Hf3VS4Se4 (Pm)

The starting structure is that of HfS2 (P-3m1), with 1/2 of the S replaced by Se and 1/4 of the Hf replaced by V in one ordered arrangement.

r2SCAN+D3(BJ): meta-GGA DFT (our DFT code), gave the structure
HSE06+D3(BJ): hybrid DFT (our DFT code), at the r2SCAN+D3(BJ) geometry
rVV10: plane-wave DFT (our DFT code), relaxed for itself

Computing times, on virtual CPUs of a shared AMD EPYC server
Method | k-points | One run
r2SCAN+D3(BJ) (our DFT code) | 6×9×3 | 2.4 min on 6 CPUs
r2SCAN+D3(BJ) (VASP) | 6×9×3 | not given
rVV10 (our DFT code) | 6×9×3 | 1.7 min on 4 CPUs
TM (VASP) | 6×9×3 | not given
r2SCAN (our DFT code) | 6×9×3 | 3.2 min on 2 CPUs
HSE06+D3(BJ) (our DFT code) | 6×9×3 | 6 min on 16 CPUs
One run is the wall time to compute the 12-atom cell from scratch, at fixed geometry with those k-points, plus any analysis of its bands, orbitals and charges, which differs between methods.

r2SCAN+D3(BJ) tends to overstate a metal's moments. The formation energy's elemental references include the S8 molecule. HSE06+D3(BJ) tends to make a metal's bands too wide and its moments too large, so a GGA is often nearer to measurement. The density of states is a broadened average over interpolated bands, and can be 20% or more from the value at the Fermi level itself. Bulk Hf3VS4Se4 was computed with parallel spins. At its relaxed geometry under rVV10, the lower of two antiparallel starts ends within 15 meV per magnetic atom, so the true order is left open.

The crystal is monoclinic (Pm). Its primitive cell in fractional coordinates:
a, b, c = 5.923, 3.609, 12.551 Å; α, β, γ = 90°, 90°, 90°
S 0.234 0.5 0.9202
S 0.7499 0 0.8344
S 0.76 0.5 0.5823
S 0.7535 0.5 0.0894
V 0.9964 0.5 0.2467
Se 0.2672 0 0.6672
Se 0.2623 0.5 0.4073
Se 0.7448 0 0.3233
Se 0.2546 0 0.1725
Hf 0.9868 0 0.0046
Hf 0.9937 0.5 0.7544
Hf 0.9969 0 0.4977

Property | Method and value
Formation energy (eV/atom) | r2SCAN+D3(BJ) gives −1.503, rVV10 gives −1.291
Spin moment per atom (μB) | r2SCAN+D3(BJ) gives 0.09, HSE06+D3(BJ) gives 0.10, rVV10 gives 0.09
Volume per atom (Å³) | r2SCAN+D3(BJ) gives 22.36, rVV10 gives 22.97
Density of states within 0.4 eV of E_F (states/eV per atom) | r2SCAN+D3(BJ) gives 0.29, HSE06+D3(BJ) gives 0.19, rVV10 gives 0.34

It has no band gap in r2SCAN+D3(BJ), and the states at the Fermi level are mainly V d and Se p. It has none in HSE06+D3(BJ) either.